Relaxed structures from a DFT study of interstitial W in HfO2 (Pca21)

They can include metastable forms and reference structures, such as a clean host or a free molecule. Learned potentials proposed many of the starting structures, and made any amorphous part.

A periodic cell (Hf32O64W, charge +2), relaxed in HSE06:
97
Lattice="10.4923 0 0 5.2462 -10.0601 0 5.2462 0 -10.1175" pbc="T T T"
Hf 16.068 -8.926 -10.088
Hf 10.549 -8.805 -10.066
Hf 10.66 -3.84 -10.079
Hf 15.921 -3.836 -10.106
Hf 13.332 -1.19 -10.093
W 13.313 -8.736 -9.968
Hf 8.106 -1.356 -10.026
O 14.632 -9.94 -8.823
O 19.837 -9.892 -8.798
O 11.905 -5.188 -8.83
O 17.137 -5.197 -8.833
O 9.278 -4.853 -8.845
O 14.526 -4.843 -8.847
O 11.995 -0.171 -8.823
O 6.844 -0.066 -8.824
O 13.824 -7.324 -8.498
O 11.274 -7.829 -8.355
O 8.621 -7.241 -8.367
O 6.033 -2.784 -8.354
O 16.494 -7.862 -8.335
O 11.239 -2.841 -8.297
O 8.654 -2.256 -8.284
O 13.868 -2.19 -8.289
Hf 10.324 -6.2 -7.579
Hf 15.576 -6.215 -7.605
Hf 7.701 -3.888 -7.554
Hf 18.233 -8.871 -7.541
Hf 12.955 -3.838 -7.545
Hf 5.083 -1.193 -7.532
Hf 10.368 -1.209 -7.521
Hf 12.954 -8.878 -7.316
O 14.323 -9.953 -6.26
O 9.066 -9.893 -6.272
O 6.432 -5.241 -6.323
O 11.709 -5.221 -6.308
O 9.081 -4.852 -6.314
O 14.342 -4.865 -6.32
O 6.429 -0.162 -6.272
O 11.707 -0.191 -6.295
O 14.911 -7.308 -5.935
O 7.128 -7.873 -5.799
O 9.747 -7.232 -5.838
O 7.158 -2.867 -5.78
O 12.41 -2.865 -5.765
O 4.534 -2.192 -5.783
O 12.327 -7.839 -5.688
O 9.787 -2.2 -5.749
Hf 15.885 -8.893 -5.079
Hf 8.03 -6.196 -5.067
Hf 10.604 -8.87 -4.995
Hf 13.293 -6.174 -5.026
Hf 5.418 -3.869 -5.042
Hf 10.663 -3.868 -5.03
Hf 8.038 -1.222 -4.983
Hf 13.283 -1.2 -5.024
O 14.537 -9.868 -3.764
O 6.67 -5.199 -3.788
O 11.894 -5.232 -3.771
O 14.545 -4.856 -3.784
O 9.28 -4.838 -3.785
O 6.652 -0.178 -3.774
O 11.887 -0.2 -3.767
O 9.255 -9.879 -3.744
O 5.958 -7.847 -3.385
O 8.622 -7.208 -3.346
O 13.854 -7.21 -3.284
O 5.997 -2.809 -3.282
O 11.19 -7.895 -3.212
O 11.212 -2.842 -3.243
O 3.362 -2.195 -3.247
O 8.627 -2.141 -3.199
Hf 7.662 -8.826 -2.646
Hf 12.966 -8.881 -2.537
Hf 5.095 -6.216 -2.497
Hf 10.31 -6.212 -2.527
Hf 12.948 -3.867 -2.537
Hf 7.696 -3.819 -2.537
Hf 5.1 -1.174 -2.515
Hf 10.357 -1.149 -2.493
O 6.427 -5.088 -1.28
O 3.816 -4.827 -1.259
O 9.115 -4.793 -1.28
O 6.524 -0.23 -1.254
O 6.608 -10.029 -1.16
O 9.12 -9.881 -1.186
O 14.357 -9.85 -1.24
O 11.669 -5.243 -1.237
O 6.915 -7.53 -1.01
O 12.382 -7.848 -0.769
O 9.557 -7.339 -0.763
O 4.443 -7.179 -0.757
O 1.904 -2.88 -0.763
O 7.215 -2.859 -0.687
O 4.571 -2.199 -0.743
O 9.861 -2.116 -0.695
Hf 13.266 -6.17 -0.001
Hf 7.996 -5.986 -0.043

A periodic cell (Hf32O64W, charge +1, net moment 1 μB), relaxed in HSE06:
97
Lattice="10.4923 0 0 5.2462 -10.0601 0 5.2462 0 -10.1175" pbc="T T T"
Hf 10.666 -8.851 -10.085
Hf 10.662 -3.84 -10.107
Hf 8.083 -1.334 -10.069
Hf 13.349 -1.186 -10.103
Hf 16.209 -8.874 -10.02
W 13.615 -8.656 -9.882
O 12.204 -10.058 -8.898
O 14.826 -10.058 -8.947
O 19.943 -9.924 -8.821
O 11.884 -5.197 -8.829
O 17.134 -5.195 -8.84
O 9.275 -4.821 -8.845
O 14.524 -4.804 -8.847
O 12.138 -0.128 -8.798
O 6.033 -2.769 -8.389
O 11.17 -7.852 -8.257
O 16.509 -7.852 -8.255
O 8.586 -7.191 -8.335
O 13.792 -7.208 -8.347
O 11.246 -2.834 -8.336
O 8.632 -2.235 -8.289
O 13.86 -2.195 -8.285
Hf 10.302 -6.177 -7.572
Hf 15.567 -6.182 -7.587
Hf 7.697 -3.871 -7.569
Hf 12.941 -3.846 -7.558
Hf 18.281 -8.841 -7.501
Hf 5.066 -1.233 -7.515
Hf 10.382 -1.218 -7.531
Hf 12.852 -8.811 -7.339
O 9.066 -9.906 -6.277
O 14.305 -9.907 -6.343
O 6.44 -5.228 -6.309
O 11.7 -5.219 -6.304
O 9.067 -4.838 -6.304
O 14.334 -4.841 -6.319
O 6.401 -0.16 -6.292
O 11.701 -0.177 -6.312
O 14.956 -7.241 -5.857
O 9.731 -7.226 -5.815
O 12.373 -2.856 -5.792
O 7.123 -2.842 -5.805
O 4.506 -2.207 -5.777
O 9.765 -2.186 -5.754
O 7.143 -7.89 -5.743
O 12.326 -7.841 -5.607
Hf 15.871 -8.888 -5.094
Hf 10.589 -8.873 -4.983
Hf 8.028 -6.2 -5.035
Hf 13.293 -6.168 -5.017
Hf 5.411 -3.87 -5.028
Hf 10.643 -3.868 -5.027
Hf 8.021 -1.189 -5.038
Hf 13.258 -1.202 -5.038
O 9.233 -9.89 -3.776
O 14.499 -9.862 -3.807
O 6.655 -5.208 -3.777
O 11.881 -5.233 -3.776
O 9.268 -4.857 -3.781
O 14.53 -4.856 -3.783
O 6.625 -0.198 -3.789
O 11.855 -0.217 -3.814
O 5.913 -7.88 -3.341
O 8.596 -7.233 -3.296
O 11.191 -2.857 -3.252
O 5.958 -2.836 -3.264
O 3.333 -2.203 -3.274
O 8.569 -2.154 -3.254
O 11.162 -7.923 -3.182
O 13.832 -7.195 -3.248
Hf 7.625 -8.894 -2.622
Hf 12.957 -8.893 -2.55
Hf 5.087 -6.224 -2.498
Hf 10.304 -6.227 -2.507
Hf 12.936 -3.871 -2.541
Hf 7.69 -3.819 -2.529
Hf 5.068 -1.171 -2.516
Hf 10.321 -1.152 -2.525
O 8.949 -9.957 -1.3
O 6.439 -5.128 -1.271
O 3.827 -4.834 -1.268
O 9.109 -4.803 -1.282
O 6.492 -0.223 -1.253
O 1.151 -0.113 -1.275
O 14.321 -9.847 -1.249
O 11.685 -5.241 -1.25
O 7.045 -7.632 -0.978
O 12.49 -7.82 -0.793
O 12.393 -2.893 -0.772
O 4.553 -2.216 -0.769
O 9.718 -7.264 -0.687
O 4.549 -7.166 -0.697
O 7.199 -2.856 -0.7
O 9.816 -2.163 -0.737
Hf 13.301 -6.16 0
Hf 8.003 -6.013 -0.014
Hf 10.671 -3.848 -0.015

A periodic cell (Hf32O64W), relaxed in HSE06:
97
Lattice="10.4923 0 0 5.2462 -10.0601 0 5.2462 0 -10.1175" pbc="T T T"
Hf 10.735 -8.844 -10.074
Hf 18.546 -6.162 -10.115
Hf 13.224 -6.061 -10.097
Hf 10.656 -3.836 -10.101
Hf 8.065 -1.333 -10.089
Hf 13.352 -1.171 -10.109
Hf 16.207 -8.85 -9.995
W 13.652 -8.656 -9.927
O 9.59 -0.016 -8.966
O 6.97 -0.002 -8.908
O 19.964 -9.924 -8.843
O 11.862 -5.206 -8.809
O 17.125 -5.197 -8.839
O 9.262 -4.81 -8.84
O 14.516 -4.786 -8.836
O 12.15 -0.123 -8.793
O 6.027 -2.77 -8.397
O 8.575 -7.171 -8.318
O 13.839 -7.192 -8.328
O 11.246 -2.832 -8.332
O 8.626 -2.232 -8.287
O 13.856 -2.184 -8.282
O 11.133 -7.859 -8.203
O 16.515 -7.846 -8.228
Hf 10.291 -6.161 -7.558
Hf 15.564 -6.169 -7.579
Hf 7.689 -3.864 -7.57
Hf 12.941 -3.843 -7.558
Hf 18.287 -8.834 -7.501
Hf 5.07 -1.23 -7.521
Hf 10.378 -1.21 -7.538
Hf 12.848 -8.786 -7.388
O 14.307 -9.894 -6.366
O 9.074 -9.901 -6.291
O 6.443 -5.218 -6.296
O 11.7 -5.212 -6.295
O 9.063 -4.829 -6.298
O 14.33 -4.834 -6.307
O 6.408 -0.157 -6.304
O 11.708 -0.178 -6.315
O 9.738 -7.212 -5.798
O 14.975 -7.225 -5.836
O 12.374 -2.85 -5.79
O 7.119 -2.832 -5.811
O 4.511 -2.206 -5.783
O 9.767 -2.178 -5.753
O 7.153 -7.89 -5.745
O 12.346 -7.844 -5.606
Hf 15.878 -8.888 -5.097
Hf 8.02 -1.172 -5.058
Hf 10.601 -8.87 -4.994
Hf 8.028 -6.203 -5.023
Hf 13.302 -6.175 -5.006
Hf 5.412 -3.865 -5.015
Hf 10.645 -3.862 -5.021
Hf 13.262 -1.19 -5.037
O 9.251 -9.899 -3.799
O 14.491 -9.86 -3.825
O 6.667 -5.212 -3.761
O 11.889 -5.231 -3.774
O 9.271 -4.856 -3.777
O 14.546 -4.869 -3.772
O 6.628 -0.202 -3.794
O 11.851 -0.227 -3.811
O 5.897 -7.889 -3.356
O 8.603 -7.247 -3.304
O 5.958 -2.842 -3.261
O 3.335 -2.222 -3.294
O 8.558 -2.159 -3.269
O 11.166 -7.923 -3.188
O 13.831 -7.194 -3.228
O 11.187 -2.865 -3.248
Hf 7.624 -8.899 -2.572
Hf 12.952 -8.896 -2.549
Hf 5.107 -6.243 -2.477
Hf 10.292 -6.234 -2.503
Hf 12.94 -3.879 -2.538
Hf 7.692 -3.82 -2.509
Hf 5.062 -1.168 -2.52
Hf 10.307 -1.154 -2.541
O 8.918 -10.036 -1.35
O 14.313 -9.854 -1.268
O 11.681 -5.246 -1.251
O 6.419 -5.103 -1.262
O 3.818 -4.847 -1.263
O 9.096 -4.824 -1.275
O 1.115 -0.159 -1.275
O 6.474 -0.21 -1.251
O 7.04 -7.588 -1.057
O 12.502 -7.819 -0.792
O 12.382 -2.906 -0.775
O 4.54 -2.237 -0.78
O 9.796 -2.182 -0.752
O 9.746 -7.256 -0.7
O 4.562 -7.165 -0.662
O 7.19 -2.838 -0.696
Hf 10.653 -3.861 -0.025

A periodic cell (Hf32O64W, charge +6), relaxed in DD-RSH-CAM:
97
Lattice="10.4923 0 0 5.2462 -10.0601 0 5.2462 0 -10.1175" pbc="T T T"
Hf 18.528 -6.265 -10.107
Hf 13.354 -6.211 -10.073
Hf 10.685 -3.816 -10.074
Hf 13.342 -1.204 -10.068
O 14.56 -4.8 -8.867
O 6.81 -0.136 -8.864
O 20.104 -9.993 -8.816
O 14.617 -9.901 -8.806
O 17.233 -5.283 -8.803
O 11.965 -5.163 -8.807
O 9.328 -4.996 -8.83
O 11.967 -0.148 -8.824
O 16.243 -7.683 -8.541
O 6.104 -2.958 -8.492
O 8.636 -2.355 -8.504
O 11.23 -2.829 -8.353
O 11.056 -7.855 -8.324
O 13.738 -7.143 -8.292
O 13.991 -2.181 -8.336
O 8.433 -7.622 -8.248
Hf 15.503 -6.062 -7.572
Hf 7.742 -3.928 -7.589
Hf 12.973 -3.744 -7.578
Hf 12.969 -8.872 -7.534
Hf 10.531 -5.958 -7.545
Hf 5.287 -1.558 -7.466
Hf 10.1 -1.332 -7.483
W 9.566 -8.788 -7.422
Hf 17.213 -8.844 -7.332
O 18.929 -9.858 -6.493
O 10.976 -9.74 -6.523
O 8.425 -0.241 -6.389
O 6.438 -5.108 -6.264
O 9.089 -5.006 -6.321
O 14.307 -4.798 -6.277
O 16.166 -9.997 -6.188
O 11.746 -5.105 -6.244
O 9.762 -7.437 -6.074
O 6.843 -2.573 -6.139
O 12.238 -2.651 -5.974
O 14.957 -7.289 -5.949
O 12.341 -7.794 -5.752
O 9.537 -2.448 -5.848
O 4.393 -2.186 -5.783
O 6.992 -7.745 -5.644
Hf 8.016 -6.161 -4.989
Hf 13.363 -6.218 -5.029
Hf 5.398 -3.828 -4.999
Hf 10.715 -3.818 -4.966
Hf 7.979 -1.424 -4.836
Hf 13.19 -1.361 -4.793
Hf 10.736 -8.633 -4.614
Hf 15.76 -8.619 -4.613
O 9.376 -9.999 -3.844
O 9.358 -4.912 -3.773
O 6.737 -0.05 -3.838
O 11.999 -0.01 -3.799
O 14.577 -10.041 -3.72
O 6.746 -5.152 -3.738
O 12.002 -5.165 -3.745
O 14.634 -4.924 -3.734
O 9.026 -7.436 -3.586
O 14.214 -7.449 -3.464
O 6.329 -2.652 -3.514
O 11.567 -2.632 -3.497
O 8.885 -2.378 -3.252
O 3.611 -2.349 -3.298
O 6.251 -7.732 -3.068
O 11.561 -7.721 -3.091
Hf 7.901 -8.877 -2.529
Hf 10.414 -6.159 -2.457
Hf 13.076 -3.899 -2.467
Hf 5.217 -1.209 -2.533
Hf 10.458 -1.237 -2.47
Hf 13.129 -8.936 -2.432
Hf 5.174 -6.16 -2.384
Hf 7.809 -3.875 -2.436
O 9.227 -9.915 -1.294
O 9.18 -4.879 -1.257
O 1.395 -0.207 -1.323
O 6.608 -0.233 -1.298
O 14.49 -9.911 -1.184
O 11.815 -5.255 -1.226
O 6.535 -5.184 -1.196
O 3.884 -4.899 -1.207
O 9.758 -7.279 -0.858
O 12.404 -2.815 -0.861
O 4.59 -2.227 -0.839
O 9.819 -2.227 -0.764
O 7.261 -7.895 -0.703
O 12.48 -7.944 -0.699
O 4.556 -7.269 -0.718
O 7.193 -2.829 -0.738
Hf 5.611 -8.939 -0.15
Hf 10.695 -8.942 -0.078
Hf 10.73 -3.88 -0.046
Hf 2.872 -1.186 -0.016

A periodic cell (Hf32O64W, charge +5, net moment 1 μB), relaxed in DD-RSH-CAM:
97
Lattice="10.4923 0 0 5.2462 -10.0601 0 5.2462 0 -10.1175" pbc="T T T"
Hf 18.541 -6.276 -10.082
Hf 13.347 -6.214 -10.08
Hf 10.686 -3.811 -10.089
Hf 13.337 -1.207 -10.071
O 9.305 -4.903 -8.851
O 14.549 -4.809 -8.868
O 6.793 -0.116 -8.877
O 20.066 -9.961 -8.819
O 14.591 -9.889 -8.823
O 17.21 -5.262 -8.821
O 11.942 -5.172 -8.829
O 11.933 -0.184 -8.826
O 16.276 -7.727 -8.5
O 6.073 -2.936 -8.473
O 8.617 -2.302 -8.467
O 11.098 -7.816 -8.362
O 13.753 -7.152 -8.302
O 11.22 -2.839 -8.338
O 13.96 -2.185 -8.325
O 8.514 -7.423 -8.243
Hf 15.512 -6.096 -7.584
Hf 10.459 -5.955 -7.598
Hf 7.726 -3.902 -7.606
Hf 12.959 -3.777 -7.58
Hf 12.966 -8.871 -7.54
Hf 10.133 -1.281 -7.503
W 9.645 -8.768 -7.417
Hf 17.416 -8.847 -7.357
Hf 5.234 -1.546 -7.435
O 11.028 -9.786 -6.49
O 18.988 -9.97 -6.44
O 8.488 -0.201 -6.381
O 6.449 -5.126 -6.281
O 11.723 -5.142 -6.277
O 9.082 -4.972 -6.326
O 14.307 -4.813 -6.29
O 16.242 -9.958 -6.24
O 6.869 -2.583 -6.118
O 9.783 -7.432 -6.047
O 14.96 -7.263 -5.933
O 12.276 -2.701 -5.927
O 9.594 -2.395 -5.824
O 4.418 -2.242 -5.759
O 12.363 -7.82 -5.736
O 7.008 -7.752 -5.642
Hf 8.031 -6.166 -5.005
Hf 13.352 -6.219 -5.041
Hf 5.411 -3.87 -5.004
Hf 10.715 -3.839 -4.987
Hf 7.997 -1.404 -4.859
Hf 13.234 -1.305 -4.872
Hf 15.769 -8.635 -4.668
Hf 10.745 -8.651 -4.612
O 9.387 -9.988 -3.824
O 6.744 -5.18 -3.753
O 11.995 -5.196 -3.758
O 9.345 -4.903 -3.775
O 6.745 -0.069 -3.829
O 11.995 -0.053 -3.807
O 14.588 -10.031 -3.73
O 14.621 -4.913 -3.741
O 9.005 -7.429 -3.568
O 14.19 -7.441 -3.462
O 6.267 -2.699 -3.478
O 11.465 -2.728 -3.418
O 3.54 -2.299 -3.278
O 8.817 -2.339 -3.228
O 6.223 -7.765 -3.083
O 11.537 -7.743 -3.068
Hf 7.885 -8.895 -2.544
Hf 10.409 -6.156 -2.456
Hf 13.054 -3.892 -2.474
Hf 5.199 -1.218 -2.525
Hf 10.449 -1.247 -2.479
Hf 13.13 -8.935 -2.432
Hf 5.158 -6.172 -2.403
Hf 7.792 -3.882 -2.447
O 9.214 -9.905 -1.289
O 9.167 -4.877 -1.26
O 1.381 -0.212 -1.327
O 6.598 -0.233 -1.292
O 14.481 -9.911 -1.187
O 11.802 -5.252 -1.232
O 6.526 -5.187 -1.215
O 3.882 -4.903 -1.219
O 9.773 -7.26 -0.828
O 1.923 -2.829 -0.825
O 4.585 -2.215 -0.82
O 9.816 -2.221 -0.751
O 12.488 -7.952 -0.683
O 7.262 -7.894 -0.728
O 4.558 -7.266 -0.734
O 7.193 -2.833 -0.735
Hf 5.606 -8.933 -0.155
Hf 10.692 -8.939 -0.059
Hf 10.726 -3.882 -0.04
Hf 2.859 -1.177 -0.009

A periodic cell (Hf32O64W, charge +4, net moment 2 μB), relaxed in DD-RSH-CAM:
97
Lattice="10.4923 0 0 5.2462 -10.0601 0 5.2462 0 -10.1175" pbc="T T T"
Hf 10.669 -8.861 -10.078
Hf 10.676 -3.79 -10.113
Hf 7.97 -1.443 -10.061
Hf 13.463 -1.224 -10.052
Hf 16.626 -8.81 -9.921
W 13.96 -8.714 -9.884
O 15.087 -9.984 -8.968
O 12.525 -9.84 -8.978
O 14.526 -4.878 -8.851
O 15.07 -0.142 -8.91
O 17.8 -9.937 -8.794
O 11.9 -5.152 -8.823
O 17.167 -5.152 -8.832
O 9.302 -4.796 -8.832
O 13.843 -7.326 -8.496
O 8.65 -7.235 -8.457
O 6.138 -2.683 -8.53
O 11.283 -2.746 -8.391
O 11.237 -7.823 -8.262
O 13.922 -2.292 -8.3
O 8.646 -2.2 -8.307
O 16.592 -7.758 -8.168
Hf 10.275 -6.194 -7.585
Hf 15.579 -6.146 -7.556
Hf 7.701 -3.855 -7.557
Hf 12.907 -3.838 -7.528
Hf 5.09 -1.363 -7.416
Hf 10.344 -1.277 -7.431
Hf 12.852 -8.671 -7.191
Hf 18.335 -8.638 -7.243
O 14.233 -9.958 -6.355
O 9.025 -10 -6.273
O 6.403 -5.196 -6.292
O 11.64 -5.215 -6.298
O 9.023 -4.887 -6.285
O 14.294 -4.874 -6.311
O 6.376 -0.09 -6.345
O 11.63 -0.089 -6.334
O 9.475 -7.407 -5.988
O 14.707 -7.375 -6.034
O 6.966 -2.759 -5.916
O 12.249 -2.807 -5.856
O 9.649 -2.253 -5.781
O 4.387 -2.283 -5.722
O 12.14 -7.766 -5.593
O 17.459 -7.8 -5.604
Hf 15.767 -8.888 -5.071
Hf 10.509 -8.917 -4.977
Hf 7.988 -6.16 -4.955
Hf 13.238 -6.148 -4.998
Hf 5.366 -3.874 -4.984
Hf 10.59 -3.888 -5.008
Hf 7.95 -1.204 -5.045
Hf 13.19 -1.234 -5.015
O 9.161 -9.897 -3.75
O 14.432 -9.888 -3.819
O 6.615 -5.184 -3.754
O 11.837 -5.239 -3.774
O 9.25 -4.89 -3.761
O 14.469 -4.862 -3.791
O 6.554 -0.213 -3.814
O 11.779 -0.21 -3.839
O 8.582 -7.248 -3.265
O 13.853 -7.235 -3.336
O 11.194 -2.84 -3.309
O 3.311 -2.193 -3.254
O 8.55 -2.182 -3.312
O 5.887 -7.898 -3.243
O 11.138 -7.942 -3.209
O 5.937 -2.832 -3.241
Hf 7.576 -8.933 -2.665
Hf 12.947 -8.919 -2.588
Hf 12.906 -3.871 -2.566
Hf 10.331 -6.259 -2.491
Hf 5.05 -6.212 -2.499
Hf 7.686 -3.795 -2.509
Hf 5.046 -1.168 -2.486
Hf 10.288 -1.163 -2.53
O 8.851 -9.969 -1.279
O 6.462 -5.17 -1.255
O 11.69 -5.233 -1.253
O 3.853 -4.795 -1.284
O 9.101 -4.838 -1.28
O 1.123 -0.127 -1.272
O 14.307 -9.852 -1.248
O 6.485 -0.183 -1.233
O 12.581 -7.716 -0.909
O 7.276 -7.801 -0.758
O 12.349 -2.922 -0.833
O 9.785 -2.244 -0.829
O 4.632 -7.138 -0.711
O 7.183 -2.849 -0.712
O 4.488 -2.171 -0.736
O 9.827 -7.277 -0.635
Hf 13.36 -6.088 -0.008
Hf 7.974 -5.927 -0.026
Hf 10.668 -3.876 -0.024

A periodic cell (Hf32O64W, charge +3, net moment 3 μB), relaxed in DD-RSH-CAM:
97
Lattice="10.4923 0 0 5.2462 -10.0601 0 5.2462 0 -10.1175" pbc="T T T"
Hf 10.647 -8.854 -10.093
Hf 10.682 -3.815 -10.107
Hf 13.437 -1.216 -10.059
Hf 8.049 -1.43 -10.041
Hf 16.536 -8.832 -9.914
W 13.888 -8.697 -9.914
O 12.467 -9.864 -9.005
O 9.804 -0.02 -9.01
O 15.006 -0.097 -8.897
O 17.727 -9.977 -8.788
O 11.895 -5.16 -8.818
O 17.156 -5.17 -8.831
O 9.294 -4.81 -8.832
O 14.529 -4.842 -8.846
O 6.116 -2.709 -8.49
O 8.639 -7.232 -8.442
O 13.818 -7.245 -8.438
O 11.281 -2.764 -8.381
O 11.217 -7.829 -8.272
O 13.903 -2.271 -8.295
O 8.647 -2.226 -8.282
O 16.569 -7.782 -8.16
Hf 10.281 -6.192 -7.58
Hf 15.56 -6.153 -7.558
Hf 7.693 -3.874 -7.549
Hf 12.914 -3.841 -7.531
Hf 10.362 -1.25 -7.465
Hf 5.078 -1.343 -7.436
Hf 12.856 -8.691 -7.258
Hf 18.332 -8.666 -7.279
O 14.252 -9.932 -6.367
O 6.389 -0.109 -6.354
O 9.038 -9.987 -6.278
O 6.409 -5.205 -6.287
O 11.644 -5.215 -6.294
O 9.032 -4.88 -6.282
O 14.294 -4.865 -6.307
O 11.651 -0.107 -6.325
O 9.521 -7.385 -5.969
O 14.791 -7.324 -5.957
O 7.009 -2.784 -5.881
O 12.281 -2.821 -5.836
O 9.683 -2.223 -5.769
O 4.416 -2.268 -5.732
O 7.018 -7.826 -5.617
O 12.193 -7.785 -5.622
Hf 15.791 -8.884 -5.072
Hf 7.972 -1.197 -5.053
Hf 10.535 -8.913 -4.991
Hf 7.998 -6.167 -4.959
Hf 13.248 -6.154 -4.996
Hf 5.378 -3.871 -4.984
Hf 10.603 -3.873 -5.007
Hf 13.204 -1.225 -5.02
O 9.179 -9.889 -3.768
O 14.442 -9.878 -3.818
O 6.63 -5.186 -3.753
O 11.852 -5.226 -3.769
O 9.262 -4.884 -3.761
O 14.486 -4.863 -3.786
O 6.57 -0.206 -3.817
O 11.797 -0.213 -3.834
O 5.885 -7.889 -3.271
O 8.585 -7.239 -3.262
O 13.834 -7.221 -3.304
O 11.193 -2.838 -3.289
O 3.319 -2.198 -3.271
O 8.552 -2.176 -3.305
O 11.145 -7.927 -3.228
O 5.943 -2.834 -3.241
Hf 7.58 -8.926 -2.648
Hf 12.939 -8.912 -2.576
Hf 12.917 -3.862 -2.553
Hf 10.328 -6.253 -2.489
Hf 5.056 -6.212 -2.499
Hf 7.689 -3.798 -2.503
Hf 5.045 -1.164 -2.492
Hf 10.29 -1.155 -2.53
O 8.837 -10.022 -1.316
O 6.454 -5.162 -1.252
O 3.842 -4.809 -1.278
O 9.099 -4.843 -1.272
O 1.091 -0.085 -1.298
O 14.287 -9.854 -1.248
O 11.689 -5.223 -1.249
O 6.472 -0.187 -1.24
O 12.543 -7.741 -0.879
O 7.193 -7.741 -0.805
O 12.368 -2.898 -0.811
O 4.515 -2.215 -0.761
O 9.789 -2.228 -0.813
O 9.819 -7.289 -0.655
O 4.594 -7.146 -0.721
O 7.191 -2.851 -0.707
Hf 13.342 -6.107 -0.009
Hf 7.98 -5.961 -0.007
Hf 10.67 -3.865 -0.018

A periodic cell (Hf32O64W, charge +2), relaxed in DD-RSH-CAM:
97
Lattice="10.4923 0 0 5.2462 -10.0601 0 5.2462 0 -10.1175" pbc="T T T"
Hf 16.066 -8.923 -10.082
Hf 10.547 -8.808 -10.06
Hf 18.511 -6.175 -10.111
Hf 10.66 -3.837 -10.072
Hf 15.92 -3.834 -10.098
Hf 13.33 -1.192 -10.088
W 13.315 -8.743 -9.97
Hf 8.104 -1.354 -10.022
O 14.636 -9.948 -8.828
O 19.845 -9.904 -8.797
O 11.913 -5.174 -8.827
O 17.146 -5.185 -8.829
O 9.286 -4.865 -8.842
O 14.534 -4.856 -8.845
O 12.003 -0.157 -8.825
O 6.85 -0.057 -8.825
O 13.832 -7.333 -8.503
O 11.281 -7.819 -8.366
O 8.633 -7.252 -8.377
O 6.042 -2.775 -8.363
O 16.504 -7.851 -8.345
O 11.248 -2.829 -8.306
O 8.663 -2.264 -8.296
O 13.876 -2.2 -8.3
Hf 10.326 -6.202 -7.571
Hf 15.579 -6.216 -7.596
Hf 18.234 -8.868 -7.534
Hf 7.704 -3.884 -7.547
Hf 12.956 -3.834 -7.537
Hf 5.081 -1.198 -7.523
Hf 10.367 -1.21 -7.516
Hf 12.953 -8.873 -7.316
O 14.312 -9.958 -6.261
O 9.056 -9.904 -6.27
O 6.425 -5.227 -6.319
O 11.699 -5.208 -6.304
O 9.071 -4.863 -6.312
O 14.333 -4.875 -6.315
O 11.695 -0.179 -6.295
O 6.42 -0.148 -6.275
O 14.9 -7.317 -5.943
O 7.117 -7.863 -5.808
O 9.735 -7.242 -5.847
O 7.147 -2.857 -5.789
O 12.398 -2.853 -5.775
O 4.522 -2.201 -5.789
O 9.775 -2.207 -5.76
O 12.318 -7.83 -5.702
Hf 15.881 -8.889 -5.071
Hf 8.027 -6.198 -5.059
Hf 10.601 -8.866 -4.99
Hf 13.289 -6.176 -5.018
Hf 5.415 -3.867 -5.033
Hf 10.66 -3.864 -5.023
Hf 8.035 -1.223 -4.979
Hf 13.278 -1.201 -5.017
O 14.543 -9.878 -3.763
O 6.679 -5.187 -3.784
O 11.904 -5.22 -3.768
O 14.553 -4.868 -3.781
O 9.29 -4.85 -3.781
O 6.659 -0.167 -3.774
O 11.893 -0.188 -3.764
O 9.262 -9.887 -3.743
O 5.971 -7.839 -3.389
O 8.633 -7.217 -3.355
O 13.865 -7.221 -3.294
O 6.008 -2.8 -3.288
O 11.224 -2.833 -3.253
O 3.372 -2.203 -3.257
O 11.201 -7.884 -3.224
O 8.636 -2.152 -3.211
Hf 7.666 -8.824 -2.639
Hf 12.969 -8.879 -2.53
Hf 5.099 -6.219 -2.488
Hf 10.313 -6.214 -2.519
Hf 12.953 -3.864 -2.528
Hf 7.699 -3.818 -2.528
Hf 5.102 -1.176 -2.509
Hf 10.358 -1.153 -2.491
O 6.425 -5.085 -1.273
O 3.81 -4.841 -1.256
O 9.105 -4.807 -1.274
O 6.518 -0.218 -1.253
O 6.6 -10.019 -1.159
O 9.115 -9.89 -1.184
O 14.353 -9.86 -1.238
O 11.664 -5.231 -1.234
O 6.919 -7.534 -1.005
O 12.372 -7.841 -0.777
O 9.551 -7.347 -0.771
O 4.436 -7.193 -0.766
O 1.897 -2.87 -0.769
O 4.559 -2.209 -0.75
O 7.205 -2.848 -0.698
O 9.848 -2.128 -0.707
Hf 7.994 -5.994 -0.032
